Monoclinic BaCa2C3N6 from first principles

BaCa2C3N6 was built from CaCN2 (R-3m) by replacing 33.3% of the Ca by Ba in an ordered pattern.

Structure relaxed by PBEsol in the program VASP. Also run on that structure: the hybrid HSE06 (VASP). Relaxed separately: the machine-learned potential PET-OMAD-S.

Computing times, on virtual CPUs of a shared Intel Xeon server
Method | k-points | One run
PBEsol (VASP) | 6×5×5 | 6.3 min on 1 CPU
TPSS (VASP) | 6×5×5 | 7.4 min on 2 CPUs
mTASK (VASP) | 6×5×5 | 31 min on 2 CPUs
DD-r2SCANH (VASP) | 3×3×3 | 4.4 min on 16 CPUs
HSE06 (VASP) | 3×3×3 | 4.7 min on 16 CPUs
HSE06+BSE (VASP) | 5×5×5 | 31 min on 16 CPUs
PET-OMAD-S | n/a | under 1 s on 1 CPU
One run is the wall time to compute the 12-atom cell from scratch, at fixed geometry with those k-points, plus any analysis of its bands, orbitals and charges, which differs between methods. One run of DD-r2SCANH (VASP) leaves out the run for its permittivity. The time of a method with +BSE in its name includes its semilocal bands and screening, but not the run whose gap it borrows.

The formation energy's elemental references include diamond-cubic C. The thermal expansion is from quasi-harmonic theory to first order, for the perfect crystal. Against 85 measured crystals, PBEsol's mean coefficient was typically 8% off in insulators and 12% in metals, mostly too low, and one time in ten a quarter off or more. The phonons were computed in supercells, with k-meshes of their own.

Monoclinic, C2/m (No. 12), with a = 6.666 Å, b = 11.540 Å, c = 5.456 Å, β = 114.4°
C 2d (0, 1/2, 1/2), 4h (0, 0.1843, 1/2)
N 8j (0.402, 0.3162, 0.252), 4i (0.455, 0, 0.256)
Ba 2a (0, 0, 0)
Ca 4g (0, 0.3339, 0)

At 0 K, PBEsol finds a vibration that is very soft or unstable. Its PBEsol energy of mixing from CaCN2 and BaCN2 in the R-3m structure is +12 meV/atom.

Property | PBEsol | HSE06 | PET-OMAD-S
Band gap (eV) | 3.27 | 4.55 | n/a
Formation energy (eV/atom) | −0.916 | n/a | −0.905
Volume per atom (Å³) | 15.92 | n/a | 15.91
Mean linear thermal expansion coefficient at 300 K (10⁻⁶/K) | 7.21 | n/a | n/a

In PBEsol the gap is indirect; the valence edge is mainly N p. Excitons were added by the Bethe-Salpeter equation (HSE06+BSE, in VASP), on PBEsol bands moved rigidly to the gap of HSE06. A supercell's folded zone can make an indirect gap and its exciton count as direct. In tests, such excitons' binding energies lay up to 35% above those of published calculations. The ions are held still. In a polar crystal their screening weakens the real binding, at times severalfold if it is well under 1 eV. The equation's k-mesh and limited bands can put its refractive index 5% off, or 10% near the absorption edge. HSE06's gap is often 1 to 3 eV too narrow in a wide-gap crystal, and about 1 eV in a thin film, which puts the excitons too low by as much, and an index up to 15% too high. In HSE06+BSE, the lowest direct exciton's binding energy is 0.90 eV, the lowest bright exciton's energy is 4.33 eV and the mean refractive index at 589 nm is 1.95. The binding energy counts from the smallest direct gap, and that exciton is dark or weak.